Relaxed structures: AlZn

In AlZn, one Al atom in 18 was replaced by Ag, In or Sn. All runs used one cell of 36 atoms, in which the atoms and the lattice relaxed.

AlZn (P-6m2), relaxed in PBEsol (VASP):
{"group": "P-6m2", "cell": {"a": 2.794, "c": 4.572}, "sites": [["Al", "1f", "2/3", "1/3", 0.5], ["Zn", "1a", 0, 0, 0]]}

Ag substituting for Al in AlZn (P-6m2), 1 in 18, relaxed in PBEsol (VASP):
{"group": "P-6m2", "cell": {"a": 8.36, "c": 9.183}, "sites": [["Ag", "1a", 0, 0, 0], ["Al", "1b", 0, 0, 0.5], ["Al", "1c", "1/3", "2/3", 0], ["Al", "1d", "1/3", "2/3", 0.5], ["Al", "1e", "2/3", "1/3", 0], ["Al", "1f", "2/3", "1/3", 0.5], ["Al", "6l", 0.3342, 0.0008, 0], ["Al", "6m", 0.3344, 0.0001, 0.5], ["Zn", "6n", 0.2226, 0.4452, 0.2498], ["Zn", "6n", 0.2232, 0.1116, 0.2521], ["Zn", "6n", 0.5558, 0.1116, 0.2491]]}

In substituting for Al in AlZn (P-6m2), 1 in 18, relaxed in PBEsol (VASP):
{"group": "P-6m2", "cell": {"a": 8.432, "c": 9.183}, "sites": [["Al", "1b", 0, 0, 0.5], ["Al", "1c", "1/3", "2/3", 0], ["Al", "1d", "1/3", "2/3", 0.5], ["Al", "1e", "2/3", "1/3", 0], ["Al", "1f", "2/3", "1/3", 0.5], ["Al", "6l", 0.3392, 0.0008, 0], ["Al", "6m", 0.0016, 0.3356, 0.5], ["In", "1a", 0, 0, 0], ["Zn", "6n", 0.222, 0.4441, 0.2494], ["Zn", "6n", 0.2295, 0.1147, 0.2582], ["Zn", "6n", 0.556, 0.1119, 0.2517]]}

Sn substituting for Al in AlZn (P-6m2), 1 in 18, relaxed in PBEsol (VASP):
{"group": "P-6m2", "cell": {"a": 8.449, "c": 9.185}, "sites": [["Al", "1b", 0, 0, 0.5], ["Al", "1c", "1/3", "2/3", 0], ["Al", "1d", "1/3", "2/3", 0.5], ["Al", "1e", "2/3", "1/3", 0], ["Al", "1f", "2/3", "1/3", 0.5], ["Al", "6l", 0.34, 0.0007, 0], ["Al", "6m", 0.0023, 0.3363, 0.5], ["Sn", "1a", 0, 0, 0], ["Zn", "6n", 0.2219, 0.4439, 0.2487], ["Zn", "6n", 0.2321, 0.1161, 0.2595], ["Zn", "6n", 0.5558, 0.1117, 0.2518]]}
